CrPS3Te (C2/m)

The starting structure is a calculated one from the Open Quantum Materials Database.

Method
We optimised the atoms and lattice with plane-wave r2SCAN+rVV10 in our DFT code, keeping the symmetry. We then ran the hybrid HSE06 (our DFT code) on the result. For comparison we relaxed it with rVV10 (our DFT code).

Computing times, on virtual CPUs of a shared AMD EPYC server
Method | k-points | One run
r2SCAN+rVV10 (our DFT code) | 4×4×4 | 78 s on 2 CPUs
r2SCAN+rVV10 (VASP) | 4×4×4 | not given
rVV10 (our DFT code) | 4×4×4 | 77 s on 1 CPU
r2SCAN (our DFT code) | 4×4×4 | 65 s on 1 CPU
mTASK (VASP) | 4×4×4 | not given
HISS (our DFT code) | 3×3×3 | 1.7 min on 2 CPUs
HSE06 (our DFT code) | 3×3×3 | 78 s on 2 CPUs
PBEsol+DMFT (w2dynamics) | 6×6×6 | not given
One run is the wall time to compute the 12-atom cell from scratch, at fixed geometry with those k-points, plus any analysis of its bands, orbitals and charges, which differs between methods. Semilocal runs correct the energies, forces and stresses of HISS (our DFT code) and HSE06 (our DFT code) for a coarse k-mesh, and a single run's time leaves them out. DMFT's k-points and times are for primitive cells, which can have fewer atoms, and one run covers its bands and all the iterations of its loop.

Spin-orbit coupling is left out of the properties listed below, though the crystal holds Te. The formation energy's elemental references include orthorhombic P and the S8 molecule. The HSE06 k-mesh is coarse, which can put its gap about 0.05 eV off. Bulk CrPS3Te was computed with parallel spins. At its relaxed geometry under rVV10, the lower of two antiparallel starts ends within 15 meV per magnetic atom, so the true order is left open.

Structure
The crystal is monoclinic, C2/m (No. 12), with a = 11.746 Å, b = 7.657 Å, c = 6.240 Å, β = 90.7°. Its sites are P 4i (0.1930, 0, 0.158); S 4i (0.1209, 0, 0.851), 8j (0.1353, 0.225, 0.289); Cr 4g (0, 0.231, 0); Te 4i (0.4025, 0, 0.222).

Properties
Property | r2SCAN+rVV10 | HSE06 | rVV10
Band gap (eV) | 0.76 | 1.29 | 0.19
Formation energy (eV/atom) | −0.538 | n/a | −0.385
Spin moment per atom (μB) | 0.50 | 0.50 | 0.50
Volume per atom (Å³) | 23.38 | n/a | 23.61
Bulk modulus (GPa) | n/a | n/a | 29
Harmonic-mean electron mass (m_e) | 0.612 | 0.562 | n/a

In r2SCAN+rVV10 the valence edge is mainly Te p and S p. mTASK in the program VASP disagrees on the harmonic-mean electron mass, giving 1.118 m_e. The hybrid HISS in our DFT code disagrees on the band gap, giving 1.62 eV. Dynamical mean-field theory (PBEsol+DMFT in w2dynamics; U = 4.5 eV and J = 0.7 eV on Cr d; a static U of 2 eV on P p and 3 eV on S p and 2 eV on Te p) describes the paramagnet at 600 K. Such results depend on U and J, and a gap is typically 0.6 eV off. The paramagnet is an insulator, whose states are 28% Cr d just below the gap and 52% just above. It has a gap of about 1.0 eV and unscreened d moments of up to 3.2 μB.

Stability
At 0 K, rVV10 finds no imaginary vibration at the zone centre.